CuGaAl (F-43m)

The starting structure is that of Al2Cu (I4/mmm), with 1/2 of the Al replaced by Ga in one ordered arrangement.

We optimised the atoms and lattice with plane-wave PBEsol in GPAW, keeping the symmetry. For comparison we relaxed it with the machine-learned potential PET-OMat-S.

Computing times, on virtual CPUs of a shared server
Method | k-points | One run
PBEsol (GPAW) | 12×12×12 | 32 s on 2 CPUs
PET-OMat-S | n/a | under 1 s on 1 CPU
One run is the wall time to compute the 3-atom cell from scratch, at fixed geometry with those k-points, plus any analysis of its bands, orbitals and charges, which differs between methods.

The density of states is a broadened average over interpolated bands, and can be 20% or more from the value at the Fermi level itself. The Fermi velocity is from interpolated bands, which at times puts it 10 to 20% too low.

The crystal is cubic (F-43m). Its primitive cell in fractional coordinates:
a, b, c = 4.053, 4.053, 4.053 Å; α, β, γ = 120°, 120°, 90°
Al 0.75 0.25 0.5
Cu 0.5 0.5 0
Ga 0.25 0.75 0.5

At 0 K, PBEsol finds no imaginary vibration at the zone centre.

Property | Method and value
Formation energy (eV/atom) | PBEsol gives −0.153, PET-OMat-S gives −0.144
Volume per atom (Å³) | PBEsol gives 15.70, PET-OMat-S gives 16.11
Bulk modulus (GPa) | PBEsol gives 100, PET-OMat-S gives 85
Density of states at E_F (states/eV per atom) | PBEsol gives 0.28
Shear modulus (GPa) | PBEsol gives 47, PET-OMat-S gives 31
Debye temperature from elasticity (K) | PBEsol gives 384, PET-OMat-S gives 316
Highest phonon at Γ (cm⁻¹) | PBEsol gives 265, PET-OMat-S gives 249
Mean Fermi velocity (10⁵ m/s) | PBEsol gives 11.8

It has no band gap in PBEsol, and the states at the Fermi level are mainly Ga p, Cu d and Cu p.